Relaxed structures: Ti3CoIr2Al6

Hydrostatic pressure was applied to Ti3CoIr2Al6. The atoms and the lattice relaxed at each pressure.

Ti3CoIr2Al6 (Cmmm), relaxed in PBEsol:
{"group": "Cmmm", "cell": {"a": 4.062, "b": 12.181, "c": 6.954}, "sites": [["Al", "4l", 0, 0.5, 0.2836], ["Al", "8n", 0, 0.1628, 0.2806], ["Co", "2d", 0, 0, 0.5], ["Ir", "4j", 0, 0.3345, 0.5], ["Ti", "2a", 0, 0, 0], ["Ti", "4i", 0, 0.3335, 0]]}

Ti3CoIr2Al6 (Cmmm), relaxed in HSE06:
{"group": "Cmmm", "cell": {"a": 4.054, "b": 12.155, "c": 7.026}, "sites": [["Al", "4l", 0, 0.5, 0.2843], ["Al", "8n", 0, 0.1636, 0.2821], ["Co", "2d", 0, 0, 0.5], ["Ir", "4j", 0, 0.3355, 0.5], ["Ti", "2a", 0, 0, 0], ["Ti", "4i", 0, 0.3344, 0]]}

Ti3CoIr2Al6 (Cmmm), at 5 GPa, relaxed in r2SCAN:
{"group": "Cmmm", "cell": {"a": 4.038, "b": 12.108, "c": 6.901}, "sites": [["Al", "4l", 0, 0.5, 0.283], ["Al", "8n", 0, 0.163, 0.2804], ["Co", "2d", 0, 0, 0.5], ["Ir", "4j", 0, 0.3349, 0.5], ["Ti", "2a", 0, 0, 0], ["Ti", "4i", 0, 0.3334, 0]]}

Ti3CoIr2Al6 (Cmmm), at 5 GPa, relaxed in PBEsol:
{"group": "Cmmm", "cell": {"a": 4.029, "b": 12.082, "c": 6.857}, "sites": [["Al", "4l", 0, 0.5, 0.282], ["Al", "8n", 0, 0.1627, 0.279], ["Co", "2d", 0, 0, 0.5], ["Ir", "4j", 0, 0.3345, 0.5], ["Ti", "2a", 0, 0, 0], ["Ti", "4i", 0, 0.3334, 0]]}

Ti3CoIr2Al6 (Cmmm), at 10 GPa, relaxed in r2SCAN:
{"group": "Cmmm", "cell": {"a": 4.01, "b": 12.023, "c": 6.811}, "sites": [["Al", "4l", 0, 0.5, 0.2817], ["Al", "8n", 0, 0.1629, 0.279], ["Co", "2d", 0, 0, 0.5], ["Ir", "4j", 0, 0.3348, 0.5], ["Ti", "2a", 0, 0, 0], ["Ti", "4i", 0, 0.3334, 0]]}

Ti3CoIr2Al6 (Cmmm), at 10 GPa, relaxed in PBEsol:
{"group": "Cmmm", "cell": {"a": 4.001, "b": 11.997, "c": 6.766}, "sites": [["Al", "4l", 0, 0.5, 0.2807], ["Al", "8n", 0, 0.1626, 0.2775], ["Co", "2d", 0, 0, 0.5], ["Ir", "4j", 0, 0.3344, 0.5], ["Ti", "2a", 0, 0, 0], ["Ti", "4i", 0, 0.3334, 0]]}

Ti3CoIr2Al6 (Cmmm), at 15 GPa, relaxed in r2SCAN:
{"group": "Cmmm", "cell": {"a": 3.986, "b": 11.949, "c": 6.729}, "sites": [["Al", "4l", 0, 0.5, 0.2805], ["Al", "8n", 0, 0.1627, 0.2778], ["Co", "2d", 0, 0, 0.5], ["Ir", "4j", 0, 0.3348, 0.5], ["Ti", "2a", 0, 0, 0], ["Ti", "4i", 0, 0.3334, 0]]}

Ti3CoIr2Al6 (Cmmm), at 15 GPa, relaxed in PBEsol:
{"group": "Cmmm", "cell": {"a": 3.976, "b": 11.922, "c": 6.684}, "sites": [["Al", "4l", 0, 0.5, 0.2795], ["Al", "8n", 0, 0.1625, 0.2762], ["Co", "2d", 0, 0, 0.5], ["Ir", "4j", 0, 0.3344, 0.5], ["Ti", "2a", 0, 0, 0], ["Ti", "4i", 0, 0.3334, 0]]}

Ti3CoIr2Al6 (Cmmm), at 20 GPa, relaxed in r2SCAN:
{"group": "Cmmm", "cell": {"a": 3.963, "b": 11.88, "c": 6.654}, "sites": [["Al", "4l", 0, 0.5, 0.2795], ["Al", "8n", 0, 0.1626, 0.2766], ["Co", "2d", 0, 0, 0.5], ["Ir", "4j", 0, 0.3347, 0.5], ["Ti", "2a", 0, 0, 0], ["Ti", "4i", 0, 0.3333, 0]]}

Ti3CoIr2Al6 (Cmmm), at 20 GPa, relaxed in PBEsol:
{"group": "Cmmm", "cell": {"a": 3.954, "b": 11.853, "c": 6.61}, "sites": [["Al", "4l", 0, 0.5, 0.2784], ["Al", "8n", 0, 0.1624, 0.275], ["Co", "2d", 0, 0, 0.5], ["Ir", "4j", 0, 0.3344, 0.5], ["Ti", "2a", 0, 0, 0], ["Ti", "4i", 0, 0.3333, 0]]}

Ti3CoIr2Al6 (Cmmm), at 20 GPa, relaxed in HSE06:
{"group": "Cmmm", "cell": {"a": 3.947, "b": 11.828, "c": 6.685}, "sites": [["Al", "4l", 0, 0.5, 0.2796], ["Al", "8n", 0, 0.1629, 0.2768], ["Co", "2d", 0, 0, 0.5], ["Ir", "4j", 0, 0.3352, 0.5], ["Ti", "2a", 0, 0, 0], ["Ti", "4i", 0, 0.334, 0]]}
